Relaxed structures: InTaS2Se2

Sheets with different numbers of (100) layers were taken from layered InTaS2Se2, stacked as in the bulk. Indices refer to the conventional cell of the ordered crystal (Pm). Each sheet stands free in vacuum, and its atoms and in-plane lattice relaxed.

InTaS2Se2 (Pm), relaxed in PBE+D3(BJ) (GPAW):
{"group": "Pm", "cell": {"a": 5.808, "b": 3.613, "c": 6.67, "beta": 92.22}, "sites": [["In", "1b", 0.9721, 0.5, 0.5247], ["S", "1a", 0.2471, 0, 0.685], ["S", "1b", 0.2579, 0.5, 0.1399], ["Se", "1a", 0.7548, 0, 0.2997], ["Se", "1b", 0.7306, 0.5, 0.8594], ["Ta", "1a", 0.0375, 0, 0.9913]]}
